Relaxed structures: K2Te

In K2Te, every Te atom was replaced by S or Se. Each began in the structure of K2Te, and the atoms and the lattice relaxed within its symmetry.

K2Te (Fm-3m), relaxed in PBE+D3(BJ) (CP2K):
{"group": "Fm-3m", "cell": {"a": 8.125}, "sites": [["K", "8c", 0.25, 0.25, 0.25], ["Te", "4a", 0, 0, 0]]}

K2S (Fm-3m), relaxed in PBEsol (GPAW):
{"group": "Fm-3m", "cell": {"a": 7.316}, "sites": [["K", "8c", 0.25, 0.25, 0.25], ["S", "4a", 0, 0, 0]]}

K2S (Fm-3m), relaxed in PBE+D3(BJ) (CP2K):
{"group": "Fm-3m", "cell": {"a": 7.345}, "sites": [["K", "8c", 0.25, 0.25, 0.25], ["S", "4a", 0, 0, 0]]}

K2Se (Fm-3m), relaxed in PBEsol (GPAW):
{"group": "Fm-3m", "cell": {"a": 7.59}, "sites": [["K", "8c", 0.25, 0.25, 0.25], ["Se", "4a", 0, 0, 0]]}

K2Se (Fm-3m), relaxed in PBE+D3(BJ) (CP2K):
{"group": "Fm-3m", "cell": {"a": 7.632}, "sites": [["K", "8c", 0.25, 0.25, 0.25], ["Se", "4a", 0, 0, 0]]}

K2Se (Fm-3m), held on the lattice of K2Te, relaxed in PBEsol (GPAW):
{"group": "Fm-3m", "cell": {"a": 8.068}, "sites": [["K", "8c", 0.25, 0.25, 0.25], ["Se", "4a", 0, 0, 0]]}

K2Se (Fm-3m), held on the lattice of K2Te, relaxed in PBE+D3(BJ) (CP2K):
{"group": "Fm-3m", "cell": {"a": 8.125}, "sites": [["K", "8c", 0.25, 0.25, 0.25], ["Se", "4a", 0, 0, 0]]}
